Crystal record: Sc3In2YN6 (P-3m1)

Sc3In2YN6 was built from Sc3In2AlN6 (P-3m1; itself made from ScN by substitution) by replacing Al by Y.

Our DFT code relaxed the cell in r2SCAN, with our DFT code's soft PAW datasets, plane waves to 500 eV, Gaussian smearing of 0.02 eV. That geometry also served for the hybrid HSE06 (VASP).

Computing times, on virtual CPUs of a shared AMD EPYC server
Method | k-points | One run
r2SCAN (our DFT code) | 9×9×2 | 44 s on 1 CPU
r2SCAN+rVV10 (our DFT code) | 9×9×2 | 20 s on 1 CPU
TASK (VASP) | 9×9×2 | not given
HISS (our DFT code) | 5×5×1 | 49 s on 1 CPU
HSE06 (VASP) | 5×5×1 | not given
One run is the wall time to compute the 12-atom cell from scratch, at fixed geometry with those k-points, plus any analysis of its bands, orbitals and charges, which differs between methods.

For the thermal conductivity, force constants were fitted to randomly displaced supercells, with k-meshes of their own, for the phonons' Boltzmann equation with three-phonon, four-phonon and isotope scattering. The crystal is perfect, ordered and at its 0 K volume, and conduction and scattering by electrons are left out. With r2SCAN or PBEsol, half of about 90 measured crystals came within a fifth and nine in ten within a factor of 2, not counting the softest and most anharmonic, for which no value is given. Heat that tunnels between modes is added, by Wigner's formula. A random alloy can conduct several times less than an ordered one, and tens of times less if its masses differ widely. A learned potential lacks long-range dipole forces, and is typically 10 to 25% from DFT.

Trigonal, P-3m1 (No. 164), with a = 3.282 Å, c = 15.856 Å
N 2c (0, 0, 0.2504), 2d (1/3, 2/3, 0.4218), 2d (2/3, 1/3, 0.0912)
Y 1a (0, 0, 0)
Sc 2d (1/3, 2/3, 0.1727), 1b (0, 0, 1/2)
In 2d (2/3, 1/3, 0.3360)

At 0 K, r2SCAN finds no imaginary vibration at the zone centre.

Method | Band gap (eV) | Formation energy (eV/atom) | Volume per atom (Å³) | Mean lattice thermal conductivity at 300 K (W/(m K))
r2SCAN | 1.18 | −1.361 | 12.33 | 10.22
HSE06 | 1.81 | n/a | n/a | n/a

In r2SCAN the gap is indirect; the valence edge is mainly N p; the conduction edge is mainly Sc d and Y d. The hybrid HISS in our DFT code disagrees on the band gap, giving 2.35 eV. Local-orbital LDA in the program CP2K disagrees on the band gap, giving 0.70 eV.